In3Sn2 (Fmmm)

The starting structure is that of In (I4/mmm), with 2/5 of the In replaced by Sn in one ordered arrangement.

How was it computed?
PBEsol: plane-wave DFT (VASP), gave the structure

Computing times, on virtual CPUs of a shared server
Method | k-points | One run
PBEsol (VASP) | 12×12×12 | 2.8 min on 4 CPUs
LAK (VASP) | 12×12×12 | 11 min on 12 CPUs
One run is the wall time to compute the 5-atom cell from scratch, at fixed geometry with those k-points, plus any analysis of its bands, orbitals and charges, which differs between methods.

The density of states is a broadened average over interpolated bands, and can be 20% or more from the value at the Fermi level itself. The k-mesh alone can make changes of about 3% in the density of states, so its trend here is hardly resolved.

What does the calculation predict?
Formation energy (eV/atom): PBEsol gives −0.004
Volume per atom (Å³): PBEsol gives 25.96
Density of states at E_F (states/eV per atom): PBEsol gives 0.51

It has no band gap in PBEsol, and the states at the Fermi level are mainly Sn p and In p.

What is known of its stability?
The machine-learned potential SevenNet-0 relaxes the crystal into a higher symmetry, or very nearly so.

Where are the atoms?
The crystal is orthorhombic (Fmmm). Its primitive cell in extended XYZ format, in Å:
5
Lattice="0.3268 -3.2254 0 3.2416 0.0442 0 -1.4574 -1.6348 12.3996" pbc="T T T"
In 1.784 -1.591 7.442
In 0.327 -3.225 4.957
In 0 0 0
Sn 1.784 -1.591 2.49
Sn 0.327 -3.225 9.909